Relaxed structures: WO2Br2

Sheets with different numbers of (010) layers were taken from layered WO2Br2, stacked as in the bulk. Indices refer to the conventional cell of the ordered crystal (Pmma). Each sheet stands free in vacuum, and its atoms and in-plane lattice relaxed.

WO2Br2 (Pmma), relaxed in rev-vdW-DF2 (VASP):
{"group": "Pmma", "cell": {"a": 7.544, "b": 8.547, "c": 3.878}, "sites": [["Br", "4k", 0.25, 0.2889, 0.0005], ["O", "2a", 0, 0, 0], ["O", "2e", 0.25, 0, 0.4835], ["W", "2e", 0.25, 0, 0.944]]}

A sheet of WO2Br2 (Pmma), 1 layer, relaxed in rev-vdW-DF2 (VASP):
10
Lattice="7.5477 0 0 0 3.8796 0 0 0 17.9379" pbc="T T F"
Br 5.661 0.001 6.5
Br 1.887 3.878 6.5
O 0 0 8.969
O 3.774 0 8.969
W 5.661 0.216 8.969
O 1.887 1.877 8.969
O 5.661 2.003 8.969
W 1.887 3.663 8.969
Br 5.661 0.001 11.438
Br 1.887 3.878 11.438

A sheet of WO2Br2 (Pmma), 2 layers, relaxed in rev-vdW-DF2 (VASP):
20
Lattice="7.5458 0 0 0 3.8786 0 0 0 26.4848" pbc="T T F"
Br 5.659 0.001 6.491
Br 1.886 3.878 6.491
O 0 0 8.961
O 3.773 0 8.961
W 5.659 0.217 8.96
O 1.886 1.875 8.961
O 5.659 2.003 8.961
W 1.886 3.662 8.96
Br 1.886 0 11.429
Br 5.659 0 11.429
Br 1.886 0 15.056
Br 5.659 0 15.056
O 0 0 17.524
O 3.773 0 17.524
W 5.659 0.217 17.525
O 1.886 1.875 17.524
O 5.659 2.003 17.524
W 1.886 3.662 17.525
Br 5.659 0.001 19.994
Br 1.886 3.878 19.994
